Relaxed structures: SrMg2As2

In strained SrMg2As2, one Mg atom in 12 was replaced by Li or Sb. All runs used one cell of 30 atoms, in which the atoms and the lattice normal to the strained plane relaxed.

SrMg2As2 (P-3m1), under -3% of biaxial strain in the (0001) plane (on the ordered crystal's own axes), relaxed in PBE (VASP):
{"group": "P-3m1", "cell": {"a": 4.311, "c": 7.572}, "sites": [["As", "2d", "1/3", "2/3", 0.7382], ["Mg", "2d", "1/3", "2/3", 0.3741], ["Sr", "1a", 0, 0, 0]]}

Li substituting for Mg in SrMg2As2 (P-3m1), under -3% of biaxial strain in the (0001) plane (on the ordered crystal's own axes), 1 in 12, relaxed in PBE (VASP):
{"group": "P31m", "cell": {"a": 7.467, "c": 15.143}, "sites": [["As", "1a", 0, 0, 0.1309], ["As", "1a", 0, 0, 0.626], ["As", "2b", "1/3", "2/3", 0.1301], ["As", "2b", "1/3", "2/3", 0.6325], ["As", "3c", 0, 0.3299, 0.8693], ["As", "3c", 0, 0.3336, 0.3687], ["Li", "1a", 0, 0, 0.8131], ["Mg", "1a", 0, 0, 0.3126], ["Mg", "2b", "1/3", "2/3", 0.312], ["Mg", "2b", "1/3", "2/3", 0.8146], ["Mg", "3c", 0, 0.3252, 0.6906], ["Mg", "3c", 0, 0.3336, 0.1863], ["Sr", "3c", 0, 0.666, 0.5015], ["Sr", "3c", 0, 0.6683, 0.9967]]}

Sb substituting for Mg in SrMg2As2 (P-3m1), under -3% of biaxial strain in the (0001) plane (on the ordered crystal's own axes), 1 in 12, spin-polarized, relaxed in PBE (VASP):
{"group": "P31m", "cell": {"a": 7.467, "c": 15.464}, "sites": [["As", "1a", 0, 0, 0.1357], ["As", "1a", 0, 0, 0.6049], ["As", "2b", "1/3", "2/3", 0.1323], ["As", "2b", "1/3", "2/3", 0.6328], ["As", "3c", 0, 0.3345, 0.3666], ["As", "3c", 0, 0.3583, 0.8736], ["Mg", "1a", 0, 0, 0.3152], ["Mg", "2b", "1/3", "2/3", 0.3117], ["Mg", "2b", "1/3", "2/3", 0.8059], ["Mg", "3c", 0, 0.3147, 0.6825], ["Mg", "3c", 0, 0.3351, 0.1893], ["Sb", "1a", 0, 0, 0.8341], ["Sr", "3c", 0, 0.6622, 0.496], ["Sr", "3c", 0, 0.6748, 0.007]]}
